Crystal record: Sr3Fe2MoO9 (C2/m)

The starting structure is Materials Project mp-1218650.

VASP relaxed the atoms and the lattice in PBE+U, with PBE PAW potentials (O, Fe_pv, Sr_sv, Mo_pv), a 520 eV cutoff, Gaussian smearing of 0.05 eV, U = 5.3 eV on Fe d, U = 4.38 eV on Mo d and 3×3×4 k-points along the computed cell's own vectors. r2SCAN was run once at that geometry, with no U, from the same starting spins. The spins are collinear and spin–orbit coupling is left out, so no moment has an orbital part. An atom's moment is the part within a sphere round it, so the atoms' moments needn't add up to the cell's. In a test, such moments on V to Ni lay typically 0.2 to 0.4 μB from measured ordered moments. In a test, a search of spin orders like the one below ended with antiparallel spins for three in four known antiferromagnets, and with parallel ones for seven in eight ferromagnets.

Computing times, on virtual CPUs of a shared server
Method | k-points | Work | Runs | Total CPU time
PBE+U (VASP) | 3×3×4 | 1 cell of 30 atoms, relaxed | 6 | 5.2 h
r2SCAN (VASP) | 3×3×4 | 1 cell of 30 atoms, fixed geometry | 1 | 1.8 h
A total includes any relaxation, mostly from another method's geometry, and further runs for band edges, spin states, other properties or references, whose cells and meshes can differ.

The PBE+U formation energy is against the pure elements, each relaxed by the same method but with no U on Fe or Mo. It includes the fitted corrections of Wang et al. (2021) that the Materials Project uses: −0.687 eV for each O, −2.256 eV for each Fe and −3.202 eV for each Mo. In a test on known compounds, such values lay typically 0.05 eV per atom from measured enthalpies, and over 0.18 in one case of ten. It doesn't show whether the crystal is stable against other compounds.

The crystal is monoclinic (C2/m). Its 30-atom cell in JSON:
{"lattice_angstrom": [[8.865, -4.0019, 0.0052], [8.865, 4.0019, 0.0052], [-1.761, 0.0, 5.3164]], "species": ["O", "O", "O", "O", "O", "O", "O", "O", "O", "O", "O", "O", "O", "O", "O", "O", "O", "O", "Fe", "Fe", "Fe", "Fe", "Sr", "Sr", "Sr", "Sr", "Sr", "Sr", "Mo", "Mo"], "fractional": [[0.911, 0.4282, 0.6692], [0.2559, 0.7441, 0.0], [0.5718, 0.089, 0.3308], [0.4282, 0.911, 0.6692], [0.7441, 0.2559, 0.0], [0.089, 0.5718, 0.3308], [0.0773, 0.0773, 0.803], [0.4012, 0.4012, 0.1253], [0.7339, 0.7339, 0.4521], [0.5988, 0.5988, 0.8747], [0.9227, 0.9227, 0.197], [0.2661, 0.2661, 0.5479], [0.5745, 0.5745, 0.3726], [0.9057, 0.9057, 0.6778], [0.2419, 0.2419, 0.036], [0.0943, 0.0943, 0.3222], [0.4255, 0.4255, 0.6274], [0.7581, 0.7581, 0.964], [0.5, 0.5, 0.0], [0.8357, 0.8357, 0.336], [0.1643, 0.1643, 0.664], [0.0, 0.0, 0.0], [0.4008, 0.9182, 0.1574], [0.7662, 0.2338, 0.5], [0.0818, 0.5992, 0.8426], [0.2338, 0.7662, 0.5], [0.5992, 0.0818, 0.8426], [0.9182, 0.4008, 0.1574], [0.3326, 0.3326, 0.3346], [0.6674, 0.6674, 0.6654]]}

Spin moments in μB, in the same order of atoms:
PBE+U: 0.06 0.05 0.06 0.06 0.05 0.06 0.06 0.06 0.06 0.06 0.06 0.06 0.06 0.07 0.06 0.07 0.06 0.06 4.25 4.24 4.24 −4.18 0.00 0.00 0.00 0.00 0.00 0.00 0.08 0.08
r2SCAN: 0.08 0.07 0.08 0.08 0.07 0.08 0.08 0.09 0.07 0.09 0.08 0.07 0.08 0.09 0.07 0.09 0.08 0.07 4.06 4.04 4.04 −3.95 0.00 0.00 0.00 0.00 0.00 0.00 0.07 0.07

Net spin moment of the 30-atom cell: PBE+U gives 10.00 μB, r2SCAN gives 10.00 μB
Formation energy: PBE+U gives −2.539 eV/atom
Volume: PBE+U gives 12.58 Å³ per atom

In PBE+U the state given has antiparallel spins that don't cancel, and a gap at the computed k-points. Its spins started with sizes of 5 μB on Fe. The crystal was first relaxed from a start with parallel spins, and two other patterns of signs were then tried at that geometry. The lower lay 139 meV per atom of Fe below the first state, so it was relaxed in its turn and is the one given. The first had parallel spins, with a net moment of 20.00 μB for this cell. An order that wasn't tried may lie lower. The relaxation kept the symmetry of the atoms and their starting spins. Any distortions of under 0.02 Å were then averaged out.